K4PbI6 (Pbam)

This crystal was derived from Tl4PbI6 (Pbam) by replacing Tl by K.

Method
We optimised the atoms and lattice with plane-wave PBEsol in Quantum ESPRESSO, keeping the symmetry. We then ran the hybrid HSE03 (VASP) on the result. For comparison we relaxed it with the machine-learned potential MACE-MPA-0.

Computing times, on virtual CPUs of a shared server
Method | k-points | One run
PBEsol (Quantum ESPRESSO) | 2×1×5 | 7.1 min on 8 CPUs
LAK (VASP) | 2×1×5 | not given
HSE03 (VASP) | 1×1×3 | not given
MACE-MPA-0 | n/a | under 1 s on 1 CPU
One run is the wall time to compute the 22-atom cell from scratch, at fixed geometry with those k-points, plus any analysis of its bands, orbitals and charges, which differs between methods.

Spin-orbit coupling is left out of the properties listed below, though the crystal holds I and Pb. The formation energy's elemental references include the I2 molecule.

Structure
The crystal is orthorhombic (Pbam). Its primitive cell in POSCAR format:
K4PbI6
1.0
9.8801 0 0
0 19.9701 0
0 0 4.5059
I K Pb
12 8 2
Direct
0.5607 0.2125 0
0.4393 0.7875 0
0.0607 0.2875 0
0.9393 0.7125 0
0.4475 0.3883 0.5
0.5525 0.6117 0.5
0.9475 0.1117 0.5
0.0525 0.8883 0.5
0.8106 0.4514 0
0.1894 0.5486 0
0.6894 0.9514 0
0.3106 0.0486 0
0.3924 0.917 0.5
0.6076 0.083 0.5
0.7703 0.2972 0.5
0.2297 0.7028 0.5
0.2703 0.2028 0.5
0.7297 0.7972 0.5
0.1076 0.417 0.5
0.8924 0.583 0.5
0 0 0
0.5 0.5 0

Properties
Band gap (eV): PBEsol gives 3.04, HSE03 gives 3.70
Formation energy (eV/atom): PBEsol gives −1.404, MACE-MPA-0 gives −1.377
Volume per atom (Å³): PBEsol gives 40.41, MACE-MPA-0 gives 44.64
Bulk modulus (GPa): MACE-MPA-0 gives 9

In PBEsol the gap is nearly direct; the valence edge is mainly I p; the conduction edge is mainly Pb p.

Stability
At 0 K, MACE-MPA-0 finds no imaginary vibration in a supercell of 44 atoms.